Relaxed structures: Na3TaS4

In Na3TaS4, every S atom was replaced by O or Se. Each began in the structure of Na3TaS4, and the atoms and the lattice relaxed within its symmetry.

Na3TaS4 (I-42m), relaxed in PBEsol (VASP):
{"group": "I-42m", "cell": {"a": 6.159, "c": 11.78}, "sites": [["Na", "2a", 0, 0, 0], ["Na", "4d", 0, 0.5, 0.25], ["S", "8i", 0.2142, 0.2142, 0.6103], ["Ta", "2b", 0, 0, 0.5]]}

Na3TaO4 (I-42m), relaxed in PBEsol (VASP):
{"group": "I-42m", "cell": {"a": 5.087, "c": 9.905}, "sites": [["Na", "2a", 0, 0, 0], ["Na", "4d", 0, 0.5, 0.25], ["O", "8i", 0.2115, 0.2115, 0.6087], ["Ta", "2b", 0, 0, 0.5]]}

Na3TaO4 (I-42m), relaxed in r2SCAN (VASP):
{"group": "I-42m", "cell": {"a": 5.074, "c": 9.852}, "sites": [["Na", "2a", 0, 0, 0], ["Na", "4d", 0, 0.5, 0.25], ["O", "8i", 0.2122, 0.2122, 0.609], ["Ta", "2b", 0, 0, 0.5]]}

Na3TaSe4 (I-42m), relaxed in HSE06 (VASP):
{"group": "I-42m", "cell": {"a": 6.478, "c": 12.412}, "sites": [["Na", "2a", 0, 0, 0], ["Na", "4d", 0, 0.5, 0.25], ["Se", "8i", 0.2142, 0.2142, 0.6104], ["Ta", "2b", 0, 0, 0.5]]}

Na3TaSe4 (I-42m), held on the lattice of Na3TaS4, relaxed in HSE06 (VASP):
{"group": "I-42m", "cell": {"a": 6.195, "c": 11.859}, "sites": [["Na", "2a", 0, 0, 0], ["Na", "4d", 0, 0.5, 0.25], ["Se", "8i", 0.2223, 0.2223, 0.6137], ["Ta", "2b", 0, 0, 0.5]]}

Na3TaSe4 (I-42m), held on the lattice of Na3TaS4, relaxed in PBEsol (VASP):
{"group": "I-42m", "cell": {"a": 6.159, "c": 11.78}, "sites": [["Na", "2a", 0, 0, 0], ["Na", "4d", 0, 0.5, 0.25], ["Se", "8i", 0.224, 0.224, 0.6143], ["Ta", "2b", 0, 0, 0.5]]}

Na3TaSe4 (I-42m), held on the lattice of Na3TaS4, relaxed in r2SCAN (VASP):
{"group": "I-42m", "cell": {"a": 6.171, "c": 11.759}, "sites": [["Na", "2a", 0, 0, 0], ["Na", "4d", 0, 0.5, 0.25], ["Se", "8i", 0.224, 0.224, 0.6147], ["Ta", "2b", 0, 0, 0.5]]}
